Relaxed structures: InSiTe3

In InSiTe3, one In atom in 6 was replaced by Be or Gd. All runs used one cell of 30 atoms, in which the atoms and the lattice relaxed.

InSiTe3 (P-31m), relaxed in LDA (GPAW):
{"group": "P-31m", "cell": {"a": 6.985, "c": 6.915}, "sites": [["In", "2c", "1/3", "2/3", 0], ["Si", "2e", 0, 0, 0.1661], ["Te", "6k", 0, 0.3413, 0.2721]]}

Be substituting for In in InSiTe3 (P-31m), 1 in 6, relaxed in rVV10 (our DFT code):
{"group": "R32", "cell": {"a": 12.354, "c": 21.409}, "sites": [["Be", "3b", 0, 0, 0.5], ["In", "6c", 0, 0, 0.1689], ["In", "9e", 0, 0.3282, 0.5], ["Si", "18f", 0.001, 0.6688, 0.4455], ["Te", "18f", 0.1015, 0.2033, 0.4149], ["Te", "18f", 0.1078, 0.2193, 0.076], ["Te", "18f", 0.1084, 0.2218, 0.7409]]}

Be substituting for In in InSiTe3 (P-31m), 1 in 6, relaxed in LDA (GPAW):
{"group": "R32", "cell": {"a": 11.954, "c": 20.687}, "sites": [["Be", "3b", 0, 0, 0.5], ["In", "6c", 0, 0, 0.169], ["In", "9e", 0, 0.328, 0.5], ["Si", "18f", 0.0002, 0.6654, 0.1113], ["Te", "18f", 0.0992, 0.2016, 0.4145], ["Te", "18f", 0.1044, 0.2206, 0.7402], ["Te", "18f", 0.1049, 0.2176, 0.0756]]}

Be substituting for In in InSiTe3 (P-31m), 1 in 6, relaxed in r2SCAN+D3(BJ) (VASP):
{"group": "R32", "cell": {"a": 12.124, "c": 21.581}, "sites": [["Be", "3b", 0, 0, 0.5], ["In", "6c", 0, 0, 0.1679], ["In", "9e", 0, 0.3281, 0.5], ["Si", "18f", 0.0007, 0.6654, 0.1134], ["Te", "18f", 0.1014, 0.205, 0.4169], ["Te", "18f", 0.1066, 0.2208, 0.7443], ["Te", "18f", 0.1073, 0.2194, 0.0785]]}

Be substituting for In in InSiTe3 (P-31m), 1 in 6, relaxed in HSE06+D3(BJ) (our DFT code):
{"group": "R32", "cell": {"a": 11.934, "c": 20.559}, "sites": [["Be", "3b", 0, 0, 0.5], ["In", "6c", 0, 0, 0.1686], ["In", "9e", 0, 0.3281, 0.5], ["Si", "18f", 0, 0.6655, 0.889], ["Te", "18f", 0.1, 0.203, 0.4139], ["Te", "18f", 0.1045, 0.2204, 0.7402], ["Te", "18f", 0.1051, 0.2175, 0.0751]]}

Gd substituting for In in InSiTe3 (P-31m), 1 in 6, spin-polarized, relaxed in rVV10 (our DFT code):
{"group": "R32", "cell": {"a": 12.536, "c": 21.634}, "sites": [["Gd", "3b", 0, 0, 0.5], ["In", "6c", 0, 0, 0.1694], ["In", "9e", 0, 0.3281, 0.5], ["Si", "18f", 0.001, 0.663, 0.5541], ["Te", "18f", 0.1061, 0.2236, 0.7429], ["Te", "18f", 0.1079, 0.2192, 0.0783], ["Te", "18f", 0.1085, 0.8845, 0.4082]]}

Gd substituting for In in InSiTe3 (P-31m), 1 in 6, spin-polarized, relaxed in HSE06+D3(BJ) (our DFT code):
{"group": "R32", "cell": {"a": 12.108, "c": 20.858}, "sites": [["Gd", "3b", 0, 0, 0.5], ["In", "6c", 0, 0, 0.1683], ["In", "9e", 0, 0.3282, 0.5], ["Si", "18f", 0.0005, 0.6638, 0.555], ["Te", "18f", 0.1038, 0.2215, 0.7429], ["Te", "18f", 0.1057, 0.2191, 0.0773], ["Te", "18f", 0.1086, 0.5543, 0.073]]}
